Relaxed structures: MoP

Films of MoP with (110) faces were cut to different thicknesses. Each has the bulk's composition, and bare surfaces. The in-plane lattice was held at the bulk's, and all atoms relaxed.

MoP (I41md), relaxed in r2SCAN+SOC:
{"group": "I4_1md", "cell": {"a": 3.211, "c": 11.215}, "sites": [["Mo", "4a", 0, 0, 0.7501], ["P", "4a", 0, 0, 0.3323]]}

The (110) surface of MoP (I41md), 4.5 Å film, relaxed in r2SCAN:
8
Lattice="4.5405 0 0 -2.2702 5.6072 0 0 0 16.3878" pbc="T T F"
P 1.039 3.761 6.385
Mo -1.164 2.89 7.034
P 0.104 0.896 7.106
Mo 0.022 5.515 7.752
Mo 1.157 2.711 8.636
P -1.031 3.7 9.282
Mo -0.029 0.087 9.354
P 2.174 0.957 10.002

The (110) surface of MoP (I41md), 4.5 Å film, relaxed in PBEsol:
8
Lattice="4.5151 0 0 -2.2576 5.5599 0 0 0 16.3878" pbc="T T F"
P 1.026 3.723 6.392
P 0.124 0.892 7.103
Mo 3.328 2.856 7.051
Mo 0.036 5.481 7.75
Mo 1.165 2.701 8.638
Mo 4.457 0.076 9.337
P -1.004 3.672 9.285
P 2.155 0.943 9.995

The (110) surface of MoP (I41md), 4.5 Å film, relaxed in r2SCAN+SOC:
8
Lattice="4.5406 0 0 -2.2703 5.6077 0 0 0 16.3878" pbc="T T F"
P 1.04 3.763 6.386
Mo -1.163 2.892 7.026
P 0.101 0.894 7.112
Mo 0.021 5.515 7.753
Mo 1.156 2.712 8.635
P -1.034 3.698 9.276
Mo -0.028 0.088 9.362
P 2.176 0.959 10.002

The (110) surface of MoP (I41md), 5.6 Å film, relaxed in r2SCAN:
10
Lattice="4.5405 0 0 -2.2702 5.6072 0 0 0 17.517" pbc="T T F"
P 1.115 3.787 6.446
Mo -1.091 2.816 6.686
P 0.044 0.861 7.395
Mo 0.023 5.596 7.737
Mo 1.135 2.777 8.759
P -1.135 3.76 8.759
Mo 2.247 5.596 9.78
P 2.226 0.861 10.122
Mo 3.361 2.816 10.831
P 1.156 3.787 11.071

The (110) surface of MoP (I41md), 5.6 Å film, relaxed in PBEsol:
10
Lattice="4.5151 0 0 -2.2576 5.5599 0 0 0 17.517" pbc="T T F"
P 1.129 3.762 6.479
Mo -1.085 2.782 6.691
P 0.055 0.837 7.395
Mo 2.293 0.006 7.742
Mo 1.129 2.754 8.759
P -1.129 3.734 8.759
Mo 4.48 0.006 9.775
P 2.203 0.837 10.122
Mo 3.342 2.782 10.826
P 1.128 3.762 11.038

The (110) surface of MoP (I41md), 5.6 Å film, relaxed in r2SCAN+SOC:
10
Lattice="4.5406 0 0 -2.2703 5.6077 0 0 0 17.517" pbc="T T F"
P 1.115 3.786 6.446
Mo -1.091 2.817 6.686
P 0.044 0.861 7.396
Mo 0.023 5.597 7.736
Mo 1.135 2.776 8.759
P -1.135 3.761 8.759
Mo 2.248 5.597 9.781
P 2.226 0.861 10.121
Mo 3.362 2.817 10.831
P 1.155 3.786 11.071

The (110) surface of MoP (I41md), 6.8 Å film, relaxed in r2SCAN:
12
Lattice="4.5405 0 0 -2.2702 5.6072 0 0 0 18.6463" pbc="T T F"
P 1.123 3.763 6.462
Mo -1.087 2.831 6.696
P 0.004 0.853 7.372
Mo -0.001 5.569 7.683
Mo 1.114 2.831 8.8
P -1.153 3.748 8.792
Mo 4.519 0.027 9.846
P 2.252 0.944 9.854
Mo 3.404 2.765 10.963
P 1.14 3.657 11.274
Mo 2.318 0.027 11.95
P -0.012 0.959 12.184

The (110) surface of MoP (I41md), 6.8 Å film, relaxed in PBEsol:
12
Lattice="4.5151 0 0 -2.2576 5.5599 0 0 0 18.6463" pbc="T T F"
P 1.136 3.739 6.49
Mo -1.084 2.807 6.702
P 0.004 0.835 7.385
Mo -0.004 5.527 7.69
Mo 1.098 2.805 8.803
P -1.151 3.716 8.793
Mo 4.485 0.025 9.843
P 2.235 0.936 9.853
Mo 3.383 2.747 10.956
P 1.133 3.615 11.262
Mo 2.303 0.027 11.945
P 0.008 0.959 12.157

The (110) surface of MoP (I41md), 6.8 Å film, relaxed in r2SCAN+SOC:
12
Lattice="4.5406 0 0 -2.2703 5.6077 0 0 0 18.6463" pbc="T T F"
P 1.124 3.763 6.46
Mo -1.087 2.831 6.697
P 0.005 0.852 7.371
Mo -0.001 5.569 7.682
Mo 1.113 2.832 8.799
P -1.154 3.749 8.793
Mo 4.518 0.028 9.847
P 2.252 0.945 9.853
Mo 3.405 2.765 10.964
P 1.14 3.656 11.275
Mo 2.318 0.027 11.949
P -0.011 0.959 12.186

The (110) surface of MoP (I41md), 7.9 Å film, relaxed in r2SCAN:
14
Lattice="4.5405 0 0 -2.2702 5.6072 0 0 0 19.7756" pbc="T T F"
P 1.107 3.778 6.44
Mo -1.111 2.846 6.697
P -0.021 0.855 7.375
Mo -0.034 5.57 7.693
Mo 1.116 2.77 8.753
P -1.144 3.744 8.801
Mo 0 0.073 9.888
P 2.27 0.913 9.888
Mo -1.116 2.77 11.022
P 1.144 3.744 10.975
Mo 0.034 5.57 12.083
P 0.021 0.855 12.4
Mo 1.111 2.846 13.079
P -1.107 3.778 13.336

The (110) surface of MoP (I41md), 7.9 Å film, relaxed in PBEsol:
14
Lattice="4.5151 0 0 -2.2576 5.5599 0 0 0 19.7756" pbc="T T F"
P 1.123 3.754 6.469
Mo -1.105 2.824 6.707
P -0.017 0.835 7.39
Mo -0.03 5.527 7.704
Mo 1.107 2.744 8.756
P -1.138 3.711 8.81
Mo 0 0.073 9.888
P 2.258 0.908 9.888
Mo -1.107 2.744 11.02
P 1.138 3.711 10.966
Mo 0.03 5.527 12.072
P 0.017 0.835 12.385
Mo 1.105 2.824 13.069
P -1.123 3.754 13.307

The (110) surface of MoP (I41md), 7.9 Å film, relaxed in r2SCAN+SOC:
14
Lattice="4.5406 0 0 -2.2703 5.6077 0 0 0 19.7756" pbc="T T F"
P 1.108 3.778 6.44
Mo -1.111 2.848 6.697
P -0.02 0.855 7.376
Mo -0.034 5.57 7.693
Mo 1.116 2.769 8.753
P -1.144 3.744 8.801
Mo 0 0.073 9.888
P 2.27 0.914 9.888
Mo -1.116 2.769 11.022
P 1.144 3.744 10.974
Mo 0.034 5.57 12.083
P 0.02 0.855 12.4
Mo 1.111 2.848 13.079
P -1.108 3.778 13.336
